Relaxed structures: CrFeIr2

In CrFeIr2, every Cr atom was replaced by V or Mo. Each began in the structure of CrFeIr2, and the atoms and the lattice relaxed within its symmetry.

CrFeIr2 (Pmmm), spin-polarized, relaxed in r2SCAN (our DFT code):
{"group": "Pmmm", "cell": {"a": 2.789, "b": 3.467, "c": 5.604}, "sites": [["Cr", "1a", 0, 0, 0], ["Fe", "1c", 0, 0, 0.5], ["Ir", "2t", 0.5, 0.5, 0.2496]]}

CrFeIr2 (Pmmm), spin-polarized, relaxed in AM05 (VASP) (doubtful: it relaxed to a cell whose proportions differ from the given one's by over 8%):
{"group": "Pmmm", "cell": {"a": 2.641, "b": 3.605, "c": 5.292}, "sites": [["Cr", "1a", 0, 0, 0], ["Fe", "1c", 0, 0, 0.5], ["Ir", "2t", 0.5, 0.5, 0.2496]]}

CrFeIr2 (Pmmm), spin-polarized, relaxed in TM (VASP) (doubtful):
{"group": "Pmmm", "cell": {"a": 2.67, "b": 3.591, "c": 5.361}, "sites": [["Cr", "1a", 0, 0, 0], ["Fe", "1c", 0, 0, 0.5], ["Ir", "2t", 0.5, 0.5, 0.2489]]}

VFeIr2 (Pmmm), spin-polarized, relaxed in PBEsol (our DFT code):
{"group": "Pmmm", "cell": {"a": 2.682, "b": 3.621, "c": 5.355}, "sites": [["Fe", "1c", 0, 0, 0.5], ["Ir", "2t", 0.5, 0.5, 0.2541], ["V", "1a", 0, 0, 0]]}

VFeIr2 (Pmmm), spin-polarized, relaxed in AM05 (VASP):
{"group": "Pmmm", "cell": {"a": 2.677, "b": 3.615, "c": 5.345}, "sites": [["Fe", "1c", 0, 0, 0.5], ["Ir", "2t", 0.5, 0.5, 0.2542], ["V", "1a", 0, 0, 0]]}

VFeIr2 (Pmmm), spin-polarized, relaxed in TM (VASP):
{"group": "Pmmm", "cell": {"a": 2.722, "b": 3.593, "c": 5.408}, "sites": [["Fe", "1c", 0, 0, 0.5], ["Ir", "2t", 0.5, 0.5, 0.2532], ["V", "1a", 0, 0, 0]]}

MoFeIr2 (Pmmm), spin-polarized, not the ground state, relaxed in PBEsol (our DFT code):
{"group": "Pmmm", "cell": {"a": 2.708, "b": 3.746, "c": 5.387}, "sites": [["Fe", "1c", 0, 0, 0.5], ["Ir", "2t", 0.5, 0.5, 0.2582], ["Mo", "1a", 0, 0, 0]]}

MoFeIr2 (Pmmm), spin-polarized, not the ground state, relaxed in AM05 (VASP):
{"group": "Pmmm", "cell": {"a": 2.704, "b": 3.738, "c": 5.378}, "sites": [["Fe", "1c", 0, 0, 0.5], ["Ir", "2t", 0.5, 0.5, 0.2583], ["Mo", "1a", 0, 0, 0]]}

MoFeIr2 (Pmmm), spin-polarized, not the ground state, relaxed in TM (VASP):
{"group": "Pmmm", "cell": {"a": 2.722, "b": 3.752, "c": 5.41}, "sites": [["Fe", "1c", 0, 0, 0.5], ["Ir", "2t", 0.5, 0.5, 0.2581], ["Mo", "1a", 0, 0, 0]]}

MoFeIr2 (Pmmm), held on the lattice of CrFeIr2, spin-polarized, relaxed in r2SCAN (our DFT code):
{"group": "Pmmm", "cell": {"a": 2.769, "b": 3.537, "c": 5.494}, "sites": [["Fe", "1c", 0, 0, 0.5], ["Ir", "2t", 0.5, 0.5, 0.2589], ["Mo", "1a", 0, 0, 0]]}

MoFeIr2 (Pmmm), held on the lattice of CrFeIr2, spin-polarized, relaxed in PBEsol (our DFT code):
{"group": "Pmmm", "cell": {"a": 2.647, "b": 3.61, "c": 5.307}, "sites": [["Fe", "1c", 0, 0, 0.5], ["Ir", "2t", 0.5, 0.5, 0.2603], ["Mo", "1a", 0, 0, 0]]}

MoFeIr2 (Pmmm), held on the lattice of CrFeIr2, spin-polarized, relaxed in AM05 (VASP):
{"group": "Pmmm", "cell": {"a": 2.641, "b": 3.605, "c": 5.292}, "sites": [["Fe", "1c", 0, 0, 0.5], ["Ir", "2t", 0.5, 0.5, 0.2603], ["Mo", "1a", 0, 0, 0]]}

MoFeIr2 (Pmmm), held on the lattice of CrFeIr2, spin-polarized, relaxed in TM (VASP):
{"group": "Pmmm", "cell": {"a": 2.669, "b": 3.593, "c": 5.36}, "sites": [["Fe", "1c", 0, 0, 0.5], ["Ir", "2t", 0.5, 0.5, 0.2605], ["Mo", "1a", 0, 0, 0]]}
